Relaxed structures: Ba3STe2

In Ba3STe2, every Ba atom was replaced by Ca or Sr. Each began in the structure of Ba3STe2, and the atoms and the lattice relaxed within its symmetry.

Ba3STe2 (P-3m1), relaxed in LDA (ABINIT):
{"group": "P-3m1", "cell": {"a": 4.708, "c": 11.618}, "sites": [["Ba", "1a", 0, 0, 0], ["Ba", "2d", "1/3", "2/3", 0.3537], ["S", "1b", 0, 0, 0.5], ["Te", "2d", "1/3", "2/3", 0.8234]]}

Ca3STe2 (P-3m1), relaxed in r2SCAN (VASP):
{"group": "P-3m1", "cell": {"a": 4.347, "c": 10.721}, "sites": [["Ca", "1a", 0, 0, 0], ["Ca", "2d", "1/3", "2/3", 0.3547], ["S", "1b", 0, 0, 0.5], ["Te", "2d", "1/3", "2/3", 0.823]]}

Ca3STe2 (P-3m1), relaxed in LDA (ABINIT):
{"group": "P-3m1", "cell": {"a": 4.226, "c": 10.431}, "sites": [["Ca", "1a", 0, 0, 0], ["Ca", "2d", "1/3", "2/3", 0.3556], ["S", "1b", 0, 0, 0.5], ["Te", "2d", "1/3", "2/3", 0.8227]]}

Sr3STe2 (P-3m1), relaxed in PBEsol (Quantum ESPRESSO):
{"group": "P-3m1", "cell": {"a": 4.506, "c": 11.132}, "sites": [["S", "1b", 0, 0, 0.5], ["Sr", "1a", 0, 0, 0], ["Sr", "2d", "1/3", "2/3", 0.354], ["Te", "2d", "1/3", "2/3", 0.8232]]}

Sr3STe2 (P-3m1), relaxed in LDA (ABINIT):
{"group": "P-3m1", "cell": {"a": 4.453, "c": 10.995}, "sites": [["S", "1b", 0, 0, 0.5], ["Sr", "1a", 0, 0, 0], ["Sr", "2d", "1/3", "2/3", 0.3543], ["Te", "2d", "1/3", "2/3", 0.8232]]}

Sr3STe2 (P-3m1), held on the lattice of Ba3STe2, relaxed in r2SCAN (VASP):
{"group": "P-3m1", "cell": {"a": 4.829, "c": 11.902}, "sites": [["S", "1b", 0, 0, 0.5], ["Sr", "1a", 0, 0, 0], ["Sr", "2d", "1/3", "2/3", 0.3515], ["Te", "2d", "1/3", "2/3", 0.8242]]}

Sr3STe2 (P-3m1), held on the lattice of Ba3STe2, relaxed in PBEsol (Quantum ESPRESSO):
{"group": "P-3m1", "cell": {"a": 4.754, "c": 11.738}, "sites": [["S", "1b", 0, 0, 0.5], ["Sr", "1a", 0, 0, 0], ["Sr", "2d", "1/3", "2/3", 0.3519], ["Te", "2d", "1/3", "2/3", 0.8242]]}

Sr3STe2 (P-3m1), held on the lattice of Ba3STe2, relaxed in LDA (ABINIT):
{"group": "P-3m1", "cell": {"a": 4.709, "c": 11.619}, "sites": [["S", "1b", 0, 0, 0.5], ["Sr", "1a", 0, 0, 0], ["Sr", "2d", "1/3", "2/3", 0.3522], ["Te", "2d", "1/3", "2/3", 0.8241]]}
